Relaxed structures: WMo2Si6

A uniaxial stress strained WMo2Si6 along [010]. Positive strain is tensile. Indices refer to the conventional cell of the ordered crystal (C222). On the hexagonal axes of the simpler crystal in which Mo and W aren't told apart, [010] is of the type <10-10>. The atoms and the rest of the lattice relaxed, so that the only stress is the imposed one.

WMo2Si6 (C222), -1.5% uniaxial strain along [010], relaxed in PBEsol (VASP):
{"group": "C222", "cell": {"a": 4.587, "b": 7.806, "c": 6.608}, "sites": [["Mo", "4k", 0.25, 0.25, 0.8333], ["Si", "4h", 0, 0.1648, 0.5], ["Si", "8l", 0.2452, 0.0821, 0.1661], ["W", "2c", 0, 0.5, 0.5]]}

WMo2Si6 (C222), -3% uniaxial strain along [010], relaxed in PBEsol (VASP):
{"group": "C222", "cell": {"a": 4.593, "b": 7.688, "c": 6.637}, "sites": [["Mo", "4k", 0.25, 0.25, 0.8333], ["Si", "4h", 0, 0.1648, 0.5], ["Si", "8l", 0.2453, 0.0822, 0.1662], ["W", "2c", 0, 0.5, 0.5]]}

WMo2Si6 (C222), -4.5% uniaxial strain along [010], relaxed in PBEsol (VASP):
{"group": "C222", "cell": {"a": 4.6, "b": 7.569, "c": 6.666}, "sites": [["Mo", "4k", 0.25, 0.25, 0.8332], ["Si", "4h", 0, 0.1646, 0.5], ["Si", "8l", 0.2453, 0.0824, 0.1663], ["W", "2c", 0, 0.5, 0.5]]}

WMo2Si6 (C222), -4.5% uniaxial strain along [010], other dimensions held, relaxed in PBEsol (VASP):
{"group": "C222", "cell": {"a": 4.579, "b": 7.569, "c": 6.581}, "sites": [["Mo", "4k", 0.25, 0.25, 0.8332], ["Si", "4h", 0, 0.1645, 0.5], ["Si", "8l", 0.2451, 0.0824, 0.1663], ["W", "2c", 0, 0.5, 0.5]]}
